Relaxed structures: Ti2SiGe

One point defect at a time was put into Ti2SiGe: Si vacancy; Ge-on-Ti antisite (site 2 of 2); Ge vacancy. The perfect cell has 32 atoms. Its lattice was held, and the atoms relaxed.

A neutral Ge-on-Ti antisite (site 2 of 2) in Ti2SiGe (Pmmm), 32-atom cell, relaxed in PBE (GPAW):
{"group": "Fmmm", "cell": {"a": 8.889, "b": 14.666, "c": 15.171}, "sites": [["Ge", "4b", 0, 0, 0.5], ["Ge", "16j", 0.25, 0.25, 0.1225], ["Ge", "16n", 0.228, 0, 0.1287], ["Si", "16m", 0, 0.1233, 0.127], ["Si", "16m", 0, 0.13, 0.3739], ["Ti", "4a", 0, 0, 0], ["Ti", "8c", 0, 0.25, 0.25], ["Ti", "8h", 0, 0.2378, 0], ["Ti", "8i", 0, 0, 0.2527], ["Ti", "16k", 0.25, 0.1256, 0.25], ["Ti", "16o", 0.2287, 0.1199, 0.5]]}
